Relaxed structures: Y2Co3Ge

One point defect at a time was put into Y2Co3Ge: Y vacancy; Co-on-Y antisite; C interstitial. The perfect cell has 24 atoms. Its lattice was held, and the atoms relaxed.

Y2Co3Ge (R-3m), relaxed in PBEsol:
{"group": "R-3m", "cell": {"a": 5.197, "c": 11.629}, "sites": [["Co", "9d", 0, 0.5, 0.5], ["Ge", "3a", 0, 0, 0], ["Y", "6c", 0, 0, 0.3747]]}

A neutral Y vacancy in Y2Co3Ge (R-3m), 24-atom cell, spin-polarized, relaxed in r2SCAN:
{"group": "R3m", "cell": {"a": 10.492, "c": 11.684}, "sites": [["Co", "9b", 0.0837, 0.1675, 0.165], ["Co", "9b", 0.1575, 0.0788, 0.8339], ["Co", "18c", 0.0142, 0.2727, 0.5034], ["Ge", "3a", 0, 0, 0.0071], ["Ge", "9b", 0.1754, 0.3508, 0.3254], ["Y", "3a", 0, 0, 0.5612], ["Y", "9b", 0.002, 0.501, 0.3795], ["Y", "9b", 0.1916, 0.3831, 0.9751]]}

A neutral Y vacancy in Y2Co3Ge (R-3m), 24-atom cell, spin-polarized, relaxed in PBEsol:
{"group": "R3m", "cell": {"a": 10.394, "c": 11.629}, "sites": [["Co", "9b", 0.0824, 0.1648, 0.1656], ["Co", "9b", 0.1596, 0.0798, 0.8339], ["Co", "18c", 0.0087, 0.2684, 0.5045], ["Ge", "3a", 0, 0, 0.0016], ["Ge", "9b", 0.1726, 0.3452, 0.3315], ["Y", "3a", 0, 0, 0.5497], ["Y", "9b", 0.004, 0.502, 0.3773], ["Y", "9b", 0.1842, 0.3684, 0.9741]]}

A neutral Co-on-Y antisite in Y2Co3Ge (R-3m), 24-atom cell, spin-polarized, relaxed in r2SCAN:
{"group": "R3m", "cell": {"a": 10.492, "c": 11.684}, "sites": [["Co", "3a", 0, 0, 0.3461], ["Co", "9b", 0.0821, 0.1643, 0.1716], ["Co", "9b", 0.1641, 0.082, 0.8334], ["Co", "18c", 0.0835, 0.4148, 0.1676], ["Ge", "3a", 0, 0, 0.001], ["Ge", "9b", 0.0005, 0.5003, 0.0042], ["Y", "3a", 0, 0, 0.5942], ["Y", "9b", 0.0019, 0.5009, 0.3781], ["Y", "9b", 0.1742, 0.3484, 0.9638]]}

A neutral Co-on-Y antisite in Y2Co3Ge (R-3m), 24-atom cell, spin-polarized, relaxed in PBEsol:
{"group": "R3m", "cell": {"a": 10.394, "c": 11.629}, "sites": [["Co", "3a", 0, 0, 0.3416], ["Co", "9b", 0.0816, 0.1631, 0.1725], ["Co", "9b", 0.1572, 0.0786, 0.8316], ["Co", "18c", 0.0002, 0.2531, 0.5024], ["Ge", "3a", 0, 0, 0.0049], ["Ge", "9b", 0.1672, 0.3344, 0.3381], ["Y", "3a", 0, 0, 0.5855], ["Y", "9b", 0.0014, 0.5007, 0.3754], ["Y", "9b", 0.1755, 0.351, 0.9668]]}

A neutral C interstitial in Y2Co3Ge (R-3m), 24-atom cell, spin-polarized, relaxed in r2SCAN:
25
Lattice="-5.2459 -3.0287 3.8947 -5.2459 3.0287 -3.8947 0 -6.0575 -3.8947" pbc="T T T"
Ge -5.243 -2.967 -7.668
Co -5.283 -4.491 -5.823
Y -7.901 -4.501 -4.385
Y -2.641 -4.499 -4.369
Y -5.269 0.053 -4.369
Ge -2.706 -1.502 -3.805
Y -5.319 -3.01 -3.432
Co -6.319 -5.583 -1.963
C -7.322 -4.167 -2.013
Co -8.047 -2.59 -1.963
Co -3.906 -5.313 -1.949
Co -1.338 -5.268 -1.928
Co -9.07 -5.176 -1.93
Co -2.667 -2.977 -1.936
Co -3.965 -0.731 -1.936
Co -6.607 -0.636 -1.949
Y -5.353 -3.03 -0.581
Ge -2.668 -4.43 -0.081
Ge -5.223 -0.004 -0.081
Y -5.288 -6.023 0.545
Y -7.913 -1.477 0.545
Y -2.643 -1.465 0.489
Co -6.58 -3.738 1.922
Co -4.042 -3.627 1.934
Co -5.214 -1.596 1.934

A neutral C interstitial in Y2Co3Ge (R-3m), 24-atom cell, spin-polarized, relaxed in PBEsol:
25
Lattice="-5.1972 -3.0006 3.8764 -5.1972 3.0006 -3.8764 0 -6.0012 -3.8764" pbc="T T T"
Ge -5.205 -2.945 -7.707
Co -5.18 -4.409 -5.787
Co -6.46 -2.192 -5.787
Y -7.813 -4.451 -4.435
Y -2.613 -4.469 -4.295
Y -5.229 0.062 -4.295
Ge -2.668 -1.48 -3.73
Y -5.257 -2.975 -3.397
Co -6.273 -5.506 -1.963
C -7.366 -4.193 -2.015
Co -7.957 -2.589 -1.963
Co -3.897 -5.269 -1.938
Co -9.023 -5.149 -1.92
Co -2.649 -2.982 -1.933
Co -6.564 -0.651 -1.938
Co -3.959 -0.713 -1.933
Y -5.295 -2.997 -0.544
Ge -2.642 -4.396 -0.085
Ge -5.18 0 -0.085
Y -2.626 -1.456 0.419
Y -5.23 -5.955 0.556
Y -7.825 -1.462 0.556
Co -6.487 -3.685 1.92
Co -3.973 -3.603 1.923
Co -5.159 -1.549 1.923
